Relaxed structures: In2Te5

The amount of Sn in In2Te5 was varied, by putting it in place of one In atom (site 1 of 2) in cells of 28 and 14 atoms. In each cell the atoms and the lattice relaxed.

In2Te5 (Cmc21), relaxed in PBE+D3(BJ) (GPAW):
{"group": "Cmc2_1", "cell": {"a": 4.308, "b": 16.238, "c": 13.277}, "sites": [["In", "4a", 0, 0.0055, 0.8611], ["In", "4a", 0, 0.3848, 0.6866], ["Te", "4a", 0, 0.0064, 0.1432], ["Te", "4a", 0, 0.1671, 0.9248], ["Te", "4a", 0, 0.2264, 0.611], ["Te", "4a", 0, 0.3051, 0.2667], ["Te", "4a", 0, 0.3964, 0.9038]]}

Sn substituting for In (site 1 of 2) in In2Te5 (Cmc21), 12.5% Sn, relaxed in PBE+D3(BJ) (GPAW):
28
Lattice="2.1878 8.1113 0.0198 -8.6081 -0.0406 0.0405 4.3751 0.0773 13.2297" pbc="T T T"
Te -6.429 4.432 1.532
Te -2.103 4.443 1.513
Te -4.268 0.087 1.92
Te 0.044 0.111 1.882
In -6.421 1.849 2.505
In -2.117 1.858 2.488
Te -4.248 4.93 3.603
Te 0.054 4.946 3.569
In -2.076 8.005 4.834
In 2.244 8.012 4.792
Te 2.185 1.7 5.346
Te -2.1 1.662 5.372
Te -2.126 5.385 5.697
Te 2.231 5.403 5.676
Te -4.233 3.318 8.049
Te 0.072 3.758 8.091
Te 2.326 8.034 8.53
Te -2.088 8.104 8.516
In 0.111 6.354 9.09
Sn 4.49 6.079 9.154
Te -2.081 3.217 10.144
Te 2.237 3.238 10.144
In -4.272 0.164 11.398
In 0.07 0.231 11.375
Te 0.109 6.55 11.972
Te 4.388 6.604 12.117
Te 4.401 2.815 12.244
Te 0.098 2.858 12.269

Sn substituting for In (site 1 of 2) in In2Te5 (Cmc21), 25% Sn, relaxed in PBE+D3(BJ) (GPAW):
14
Lattice="4.2773 0.0008 -0.0215 2.1372 8.1877 0.0044 0.0662 0.0337 13.1434" pbc="T T T"
Te 2.163 4.461 1.53
Te 0.027 0.049 1.885
In 2.168 1.84 2.426
Te 4.312 4.977 3.587
In 2.178 8.084 4.797
Te 2.182 1.703 5.301
Te 2.184 5.479 5.724
Te 4.334 3.386 8.029
Te 4.337 0.194 8.363
Sn 4.337 6.318 8.765
Te 2.206 3.268 10.114
In 4.351 0.207 11.253
Te 4.352 6.598 11.759
Te 4.355 2.814 12.216
